Relaxed structures: Ag7Cu2Sn3

In Ag7Cu2Sn3, every Cu atom was replaced by Ni or Au. Each began in the structure of Ag7Cu2Sn3, and the atoms and the lattice relaxed within its symmetry.

Ag7Au2Sn3 (P3m1), held on the lattice of Ag7Cu2Sn3, relaxed in PBEsol (VASP):
{"group": "P3m1", "cell": {"a": 3.011, "c": 27.483}, "sites": [["Ag", "1a", 0, 0, 0.4992], ["Ag", "1a", 0, 0, 0.8344], ["Ag", "1c", "2/3", "1/3", 0.0864], ["Ag", "1c", "2/3", "1/3", 0.2467], ["Ag", "1c", "2/3", "1/3", 0.4197], ["Ag", "1c", "2/3", "1/3", 0.5789], ["Ag", "1c", "2/3", "1/3", 0.9137], ["Au", "1a", 0, 0, 0.1666], ["Au", "1c", "2/3", "1/3", 0.7538], ["Sn", "1a", 0, 0, 0.0004], ["Sn", "1a", 0, 0, 0.3329], ["Sn", "1a", 0, 0, 0.6671]]}
